Relaxed structures: MgSnN2

In MgSnN2, every Sn atom was replaced by Ge, Zr or Pb. Each began in the structure of MgSnN2, and the atoms and the lattice relaxed within its symmetry.

MgSnN2 (R-3m), relaxed in PBE (GPAW):
{"group": "R-3m", "cell": {"a": 3.193, "c": 15.623}, "sites": [["Mg", "3a", 0, 0, 0], ["N", "6c", 0, 0, 0.247], ["Sn", "3b", 0, 0, 0.5]]}

MgSnN2 (R-3m), relaxed in WC (SIESTA):
{"group": "R-3m", "cell": {"a": 3.199, "c": 15.64}, "sites": [["Mg", "3a", 0, 0, 0], ["N", "6c", 0, 0, 0.2477], ["Sn", "3b", 0, 0, 0.5]]}

MgZrN2 (R-3m), relaxed in PBEsol (VASP):
{"group": "R-3m", "cell": {"a": 3.2, "c": 15.307}, "sites": [["Mg", "3a", 0, 0, 0], ["N", "6c", 0, 0, 0.2461], ["Zr", "3b", 0, 0, 0.5]]}

MgPbN2 (R-3m), relaxed in PBE (GPAW):
{"group": "R-3m", "cell": {"a": 3.317, "c": 16.015}, "sites": [["Mg", "3a", 0, 0, 0], ["N", "6c", 0, 0, 0.2521], ["Pb", "3b", 0, 0, 0.5]]}

MgPbN2 (R-3m), relaxed in WC (SIESTA):
{"group": "R-3m", "cell": {"a": 3.322, "c": 16.035}, "sites": [["Mg", "3a", 0, 0, 0], ["N", "6c", 0, 0, 0.253], ["Pb", "3b", 0, 0, 0.5]]}

MgGeN2 (R-3m), held on the lattice of MgSnN2, relaxed in PBEsol (VASP):
{"group": "R-3m", "cell": {"a": 3.168, "c": 15.485}, "sites": [["Ge", "3b", 0, 0, 0.5], ["Mg", "3a", 0, 0, 0], ["N", "6c", 0, 0, 0.2392]]}

MgGeN2 (R-3m), held on the lattice of MgSnN2, relaxed in PBE (GPAW):
{"group": "R-3m", "cell": {"a": 3.193, "c": 15.623}, "sites": [["Ge", "3b", 0, 0, 0.5], ["Mg", "3a", 0, 0, 0], ["N", "6c", 0, 0, 0.2393]]}

MgGeN2 (R-3m), held on the lattice of MgSnN2, relaxed in WC (SIESTA):
{"group": "R-3m", "cell": {"a": 3.199, "c": 15.639}, "sites": [["Ge", "3b", 0, 0, 0.5], ["Mg", "3a", 0, 0, 0], ["N", "6c", 0, 0, 0.2397]]}
